HfZrGe2O8 (P2)

HfZrGe2O8 was derived from ZrTiO4 (P2/c; itself made from TiO2 by substitution) by replacing 50% of the Zr by Hf in an ordered pattern, then replacing Ti by Ge.

Structure relaxed by PBE in the program GPAW. Also run on that structure: the hybrid r2SCAN0 (VASP) and r2SCAN (VASP). Relaxed separately: the machine-learned potential MACE-MPA-0.

Computing times, on virtual CPUs of a shared server
Method | k-points | One run
PBE (GPAW) | 5×5×5 | 6.8 min on 2 CPUs
r2SCAN (VASP) | 5×5×5 | not given
r2SCAN0 (VASP) | 3×3×3 | not given
MACE-MPA-0 | n/a | under 1 s on 1 CPU
One run is the wall time to compute the 12-atom cell from scratch, at fixed geometry with those k-points, plus any analysis of its bands, orbitals and charges, which differs between methods.

The crystal is monoclinic (P2). Its primitive cell in POSCAR format:
HfZrGe2O8
1.0
5.4829 0 0.0221
0 5.5073 0
-2.7213 0 5.0004
O Ge Hf Zr
8 2 1 1
Direct
0.7179 0.6393 0.6689
0.1925 0.8848 0.1517
0.2821 0.6393 0.8311
0.8075 0.8848 0.3483
0.1921 0.1153 0.6509
0.7184 0.361 0.1699
0.8079 0.1153 0.8491
0.2816 0.361 0.3301
0 0.8836 0.75
0 0.1161 0.25
0.5 0.628 0.25
0.5 0.3716 0.75

Hf has 6 O at 2.06 to 2.10 Å; Zr has 6 O at 2.06 to 2.11 Å; Ge has 6 O at 1.90 to 2.01 Å.

Property | Method and value
Band gap (eV) | PBE gives 3.34, r2SCAN0 gives 6.26, r2SCAN gives 3.95
Formation energy (eV/atom) | PBE gives −2.434, MACE-MPA-0 gives −2.619
Volume per atom (Å³) | PBE gives 12.61, MACE-MPA-0 gives 12.62
Bulk modulus (GPa) | MACE-MPA-0 gives 162
Harmonic-mean electron mass (m_e) | PBE gives 0.644, r2SCAN gives 0.677

In PBE the gap is nearly direct; the valence edge is mainly O p.

At 0 K, MACE-MPA-0 finds no imaginary vibration in a supercell of 24 atoms.